Relaxed structures: Si5CGe4

Shear strain was applied to Si5CGe4 between [110] and [001]. The strain is the decrease of the right angle between them, in hundredths of a radian. Indices refer to the conventional cell of the ordered crystal (I-4m2). Only the atoms relaxed in the strained cells.

Si5CGe4 (I-4m2), relaxed in r2SCAN:
{"group": "I-4m2", "cell": {"a": 3.747, "c": 26.687}, "sites": [["C", "2c", 0, 0.5, 0.25], ["Ge", "4f", 0, 0.5, 0.0535], ["Ge", "4f", 0, 0.5, 0.6602], ["Si", "2a", 0, 0, 0], ["Si", "4e", 0, 0, 0.2135], ["Si", "4e", 0, 0, 0.3929]]}

Si5CGe4 (I-4m2), relaxed in PBEsol:
{"group": "I-4m2", "cell": {"a": 3.74, "c": 26.623}, "sites": [["C", "2c", 0, 0.5, 0.25], ["Ge", "4f", 0, 0.5, 0.0538], ["Ge", "4f", 0, 0.5, 0.6609], ["Si", "2a", 0, 0, 0], ["Si", "4e", 0, 0, 0.2146], ["Si", "4e", 0, 0, 0.3924]]}

Si5CGe4 (I-4m2), relaxed in HSE06:
{"group": "I-4m2", "cell": {"a": 3.745, "c": 26.712}, "sites": [["C", "2c", 0, 0.5, 0.25], ["Ge", "4f", 0, 0.5, 0.0536], ["Ge", "4f", 0, 0.5, 0.6604], ["Si", "2a", 0, 0, 0], ["Si", "4e", 0, 0, 0.2139], ["Si", "4e", 0, 0, 0.3928]]}

Si5CGe4 (I-4m2), relaxed in HSE03:
{"group": "I-4m2", "cell": {"a": 3.749, "c": 26.736}, "sites": [["C", "2c", 0, 0.5, 0.25], ["Ge", "4f", 0, 0.5, 0.0536], ["Ge", "4f", 0, 0.5, 0.6605], ["Si", "2a", 0, 0, 0], ["Si", "4e", 0, 0, 0.2139], ["Si", "4e", 0, 0, 0.3928]]}

Si5CGe4 (I-4m2), +1.2% shear strain between [110] and [001], relaxed in r2SCAN:
{"group": "C2", "cell": {"a": 5.299, "b": 5.299, "c": 13.573, "beta": 100.57}, "sites": [["C", "2b", 0, 0.7503, 0.5], ["Ge", "4c", 0.0886, 0.2488, 0.6796], ["Ge", "4c", 0.1964, 0.7494, 0.893], ["Si", "2a", 0, 0.0013, 0], ["Si", "4c", 0.1074, 0.5015, 0.2142], ["Si", "4c", 0.2136, 0.9995, 0.427]]}

Si5CGe4 (I-4m2), +1.2% shear strain between [110] and [001], relaxed in PBEsol:
{"group": "C2", "cell": {"a": 5.289, "b": 5.289, "c": 13.541, "beta": 100.57}, "sites": [["C", "2b", 0, 0.7499, 0.5], ["Ge", "4c", 0.0873, 0.2486, 0.6781], ["Ge", "4c", 0.1962, 0.7494, 0.8924], ["Si", "2a", 0, 0.0014, 0], ["Si", "4c", 0.1082, 0.5019, 0.2153], ["Si", "4c", 0.2151, 0.9995, 0.4292]]}

Si5CGe4 (I-4m2), +1.2% shear strain between [110] and [001], relaxed in HSE06:
{"group": "C2", "cell": {"a": 5.296, "b": 5.296, "c": 13.586, "beta": 100.55}, "sites": [["C", "2b", 0, 0.7501, 0.5], ["Ge", "4c", 0.0882, 0.2488, 0.6791], ["Ge", "4c", 0.1965, 0.7494, 0.8928], ["Si", "2a", 0, 0.0012, 0], ["Si", "4c", 0.1075, 0.5016, 0.2144], ["Si", "4c", 0.2142, 0.9995, 0.4277]]}

Si5CGe4 (I-4m2), +1.2% shear strain between [110] and [001], relaxed in HSE03:
{"group": "C2", "cell": {"a": 5.301, "b": 5.301, "c": 13.599, "beta": 100.55}, "sites": [["C", "2b", 0, 0.7502, 0.5], ["Ge", "4c", 0.0882, 0.2488, 0.6791], ["Ge", "4c", 0.1965, 0.7494, 0.8928], ["Si", "2a", 0, 0.0012, 0], ["Si", "4c", 0.1076, 0.5017, 0.2145], ["Si", "4c", 0.2142, 0.9995, 0.4278]]}

Si5CGe4 (I-4m2), +2.4% shear strain between [110] and [001], relaxed in r2SCAN:
{"group": "C2", "cell": {"a": 5.299, "b": 5.299, "c": 13.542, "beta": 99.9}, "sites": [["C", "2b", 0, 0.7507, 0.5], ["Ge", "4c", 0.0874, 0.2476, 0.6796], ["Ge", "4c", 0.1964, 0.7488, 0.893], ["Si", "2a", 0, 0.0025, 0], ["Si", "4c", 0.1077, 0.503, 0.2142], ["Si", "4c", 0.2136, 0.9989, 0.427]]}

Si5CGe4 (I-4m2), +2.4% shear strain between [110] and [001], relaxed in PBEsol:
{"group": "C2", "cell": {"a": 5.289, "b": 5.289, "c": 13.51, "beta": 99.91}, "sites": [["C", "2b", 0, 0.7497, 0.5], ["Ge", "4c", 0.0859, 0.2475, 0.6781], ["Ge", "4c", 0.1961, 0.7486, 0.8924], ["Si", "2a", 0, 0.0027, 0], ["Si", "4c", 0.1088, 0.5036, 0.2153], ["Si", "4c", 0.2155, 0.9991, 0.4292]]}

Si5CGe4 (I-4m2), +2.4% shear strain between [110] and [001], relaxed in HSE06:
{"group": "C2", "cell": {"a": 5.296, "b": 5.296, "c": 13.556, "beta": 99.89}, "sites": [["C", "2b", 0, 0.7503, 0.5], ["Ge", "4c", 0.0869, 0.2476, 0.6792], ["Ge", "4c", 0.1964, 0.7488, 0.8928], ["Si", "2a", 0, 0.0025, 0], ["Si", "4c", 0.108, 0.5032, 0.2144], ["Si", "4c", 0.2144, 0.9991, 0.4277]]}

Si5CGe4 (I-4m2), +2.4% shear strain between [110] and [001], relaxed in HSE03:
{"group": "C2", "cell": {"a": 5.302, "b": 5.301, "c": 13.568, "beta": 99.89}, "sites": [["C", "2b", 0, 0.7504, 0.5], ["Ge", "4c", 0.0869, 0.2476, 0.6791], ["Ge", "4c", 0.1964, 0.7488, 0.8928], ["Si", "2a", 0, 0.0025, 0], ["Si", "4c", 0.108, 0.5032, 0.2145], ["Si", "4c", 0.2144, 0.999, 0.4278]]}

Si5CGe4 (I-4m2), +3.6% shear strain between [110] and [001], relaxed in r2SCAN:
{"group": "C2", "cell": {"a": 5.3, "b": 5.299, "c": 13.512, "beta": 99.24}, "sites": [["C", "2b", 0, 0.751, 0.5], ["Ge", "4c", 0.0862, 0.2464, 0.6796], ["Ge", "4c", 0.1964, 0.7482, 0.8929], ["Si", "2a", 0, 0.0038, 0], ["Si", "4c", 0.108, 0.5046, 0.2142], ["Si", "4c", 0.2137, 0.9984, 0.427]]}

Si5CGe4 (I-4m2), +3.6% shear strain between [110] and [001], relaxed in PBEsol:
{"group": "C2", "cell": {"a": 5.29, "b": 5.289, "c": 13.48, "beta": 99.25}, "sites": [["C", "2b", 0, 0.7497, 0.5], ["Ge", "4c", 0.0839, 0.2459, 0.6781], ["Ge", "4c", 0.1961, 0.7482, 0.8924], ["Si", "2a", 0, 0.0042, 0], ["Si", "4c", 0.1092, 0.5056, 0.2153], ["Si", "4c", 0.2163, 0.9985, 0.4292]]}

Si5CGe4 (I-4m2), +3.6% shear strain between [110] and [001], relaxed in HSE06:
{"group": "C2", "cell": {"a": 5.297, "b": 5.296, "c": 13.526, "beta": 99.22}, "sites": [["C", "2b", 0, 0.7505, 0.5], ["Ge", "4c", 0.0856, 0.2464, 0.6792], ["Ge", "4c", 0.1964, 0.7482, 0.8928], ["Si", "2a", 0, 0.0037, 0], ["Si", "4c", 0.1083, 0.5048, 0.2144], ["Si", "4c", 0.2147, 0.9986, 0.4277]]}

Si5CGe4 (I-4m2), +3.6% shear strain between [110] and [001], relaxed in HSE03:
{"group": "C2", "cell": {"a": 5.302, "b": 5.301, "c": 13.538, "beta": 99.22}, "sites": [["C", "2b", 0, 0.7505, 0.5], ["Ge", "4c", 0.0856, 0.2463, 0.6791], ["Ge", "4c", 0.1964, 0.7482, 0.8928], ["Si", "2a", 0, 0.0038, 0], ["Si", "4c", 0.1083, 0.5048, 0.2145], ["Si", "4c", 0.2146, 0.9985, 0.4278]]}
